Relaxed structures: Ta2NbW2Mo4

In Ta2NbW2Mo4, every Mo atom was replaced by Al, Si or V. Each began in the structure of Ta2NbW2Mo4, and the atoms and the lattice relaxed within its symmetry.

Ta2NbW2Al4 (C2/m), relaxed in PBEsol (Quantum ESPRESSO):
{"group": "C2/m", "cell": {"a": 13.181, "b": 3.476, "c": 6.67, "beta": 109.1}, "sites": [["Al", "4i", 0.0555, 0.5, 0.3244], ["Al", "4i", 0.2223, 0, 0.3295], ["Nb", "2a", 0, 0, 0], ["Ta", "4i", 0.1095, 0, 0.6576], ["W", "4i", 0.1664, 0.5, 0.9893]]}

Ta2NbW2Si4 (C2/m), relaxed in PBEsol (Quantum ESPRESSO):
{"group": "C2/m", "cell": {"a": 13.474, "b": 3.351, "c": 6.584, "beta": 111.76}, "sites": [["Nb", "2a", 0, 0, 0], ["Si", "4i", 0.018, 0.5, 0.3191], ["Si", "4i", 0.2136, 0, 0.3115], ["Ta", "4i", 0.122, 0, 0.6188], ["W", "4i", 0.1708, 0.5, 0.986]]}

Ta2NbW2V4 (C2/m), relaxed in PBEsol (Quantum ESPRESSO):
{"group": "C2/m", "cell": {"a": 13.315, "b": 3.113, "c": 6.924, "beta": 108.45}, "sites": [["Nb", "2a", 0, 0, 0], ["Ta", "4i", 0.1104, 0, 0.6583], ["V", "4i", 0.0613, 0.5, 0.3342], ["V", "4i", 0.2193, 0, 0.3385], ["W", "4i", 0.1699, 0.5, 0.0067]]}

Ta2NbW2V4 (C2/m), held on the lattice of Ta2NbW2Mo4, relaxed in r2SCAN (VASP):
{"group": "C2/m", "cell": {"a": 13.663, "b": 3.196, "c": 7.145, "beta": 108.55}, "sites": [["Nb", "2a", 0, 0, 0], ["Ta", "4i", 0.1104, 0, 0.6598], ["V", "4i", 0.0623, 0.5, 0.3359], ["V", "4i", 0.2188, 0, 0.3374], ["W", "4i", 0.1708, 0.5, 0.0062]]}

Ta2NbW2V4 (C2/m), held on the lattice of Ta2NbW2Mo4, relaxed in PBEsol (Quantum ESPRESSO):
{"group": "C2/m", "cell": {"a": 13.538, "b": 3.171, "c": 7.092, "beta": 108.51}, "sites": [["Nb", "2a", 0, 0, 0], ["Ta", "4i", 0.1105, 0, 0.6597], ["V", "4i", 0.0618, 0.5, 0.3353], ["V", "4i", 0.219, 0, 0.3371], ["W", "4i", 0.1703, 0.5, 0.006]]}
